Monoclinic Y2Sc3InN6 from first principles

This crystal was modelled from YSc2N3 (Cmc21; itself made from YAl2N3 by substitution) by replacing 25% of the Sc by In in an ordered pattern.

The geometry is from PBE (420 eV cutoff) under symmetry constraints. Single-point runs followed with the hybrid B3LYP. Values from the machine-learned potential PET-MAD-S 1.6 follow a separate relaxation.

Computing times, on virtual CPUs of a shared Intel Xeon (Granite Rapids) server
Method | k-points | One run
PBE | 4×4×5 | 2.2 min on 1 CPU
r2SCAN | 4×4×5 | 68 s on 1 CPU
B3LYP | 3×3×3 | 8.6 min on 1 CPU
PET-MAD-S 1.6 | n/a | under 1 s on 1 CPU
One run is the wall time to compute the 12-atom cell from scratch, at fixed geometry with those k-points, plus any analysis of its bands, orbitals and charges, which differs between methods.

data_Y2Sc3InN6
_symmetry_space_group_name_H-M 'Pm'
_symmetry_Int_Tables_number 6
_cell_length_a 6.625
_cell_length_b 4.722
_cell_length_c 6.641
_cell_angle_alpha 90
_cell_angle_beta 119.72
_cell_angle_gamma 90
loop_
_atom_site_label
_atom_site_fract_x
_atom_site_fract_y
_atom_site_fract_z
N1 0.9814 0.5 0.6475
N2 0.3336 0.5 0.3494
N3 0.0173 0 0.3407
N4 0.6565 0 0.6513
N5 0.6842 0.5 0.9996
N6 0.3294 0 0.0134
In1 0.994 0 0.6605
Sc1 0.3353 0 0.342
Sc2 0.0073 0.5 0.3394
Sc3 0.6643 0.5 0.658
Y1 0.6759 0 0.0019
Y2 0.3209 0.5 0.9963

Property | PBE | B3LYP | PET-MAD-S 1.6
Band gap (eV) | 1.10 | 2.59 | n/a
Formation energy (eV/atom) | −1.361 | n/a | −1.667
Volume per atom (Å³) | 15.04 | n/a | 14.86
Bulk modulus (GPa) | n/a | n/a | 143

In PBE the gap is direct; the valence edge is mainly N p; the conduction edge is mainly Y d and Sc d.

At 0 K, PET-MAD-S 1.6 finds no imaginary vibration in a supercell of 24 atoms. Its PBE energy of mixing from YSc2N3 and YIn2N3 in the Cmcm structure is +14 meV/atom.